Computed properties of Sn2WO5 (C2/m)

This crystal was derived from Pb2WO5 (C2/m) by replacing Pb by Sn.

How was it computed?
PBEsol: plane-wave DFT (VASP), gave the structure
HSE06@PBE: hybrid DFT (GPAW), at the PBEsol geometry
PET-MAD-S 1.6: machine-learned potential, relaxed for itself

Computing times, on virtual CPUs of a shared server
Method | k-points | One run
PBEsol (VASP) | 5×5×4 | not given
r2SCAN (VASP) | 5×5×4 | not given
HSE06@PBE (GPAW) | 3×3×2 | 6.9 min on 8 CPUs
PET-MAD-S 1.6 | n/a | under 1 s on 1 CPU
One run is the wall time to compute the 16-atom cell from scratch, at fixed geometry with those k-points, plus any analysis of its bands, orbitals and charges, which differs between methods.

The HSE06@PBE k-mesh misses a band edge, which was reached by a step of 0.20 eV along the PBEsol bands. Spin-orbit coupling is left out of the properties listed below, though the crystal holds W. In PBEsol, the valence edge lies off the points of symmetry and was only roughly located, which at times puts the hole mass 10% or more off.

Where are the atoms?
data_Sn2WO5
_symmetry_space_group_name_H-M 'C2/m'
_symmetry_Int_Tables_number 12
_cell_length_a 14.246
_cell_length_b 5.656
_cell_length_c 7.212
_cell_angle_alpha 90
_cell_angle_beta 115
_cell_angle_gamma 90
loop_
_atom_site_label
_atom_site_fract_x
_atom_site_fract_y
_atom_site_fract_z
O1 0 0.2507 0
O2 0.7047 0 0.2793
O3 0.3627 0.2463 0.2029
O4 0.0833 0 0.4022
W1 0.1628 0 0.6769
Sn1 0.5029 0 0.2482
Sn2 0.1307 0 0.1378

W has 4 O at 1.78 to 1.82 Å.

What does the calculation predict?
Property | Method and value
Band gap (eV) | PBEsol gives 2.02, HSE06@PBE gives 3.00
Formation energy (eV/atom) | PBEsol gives −1.726
Volume per atom (Å³) | PBEsol gives 16.46, PET-MAD-S 1.6 gives 16.69
Bulk modulus (GPa) | PET-MAD-S 1.6 gives 34
Harmonic-mean electron mass (m_e) | PBEsol gives 0.825
Harmonic-mean hole mass (m_e) | PBEsol gives 1.77

In PBEsol the gap is indirect; the valence edge is mainly O p and Sn s; the conduction edge is mainly W d and Sn p.

What is known of its stability?
At 0 K, PET-MAD-S 1.6 finds no imaginary vibration at the zone centre.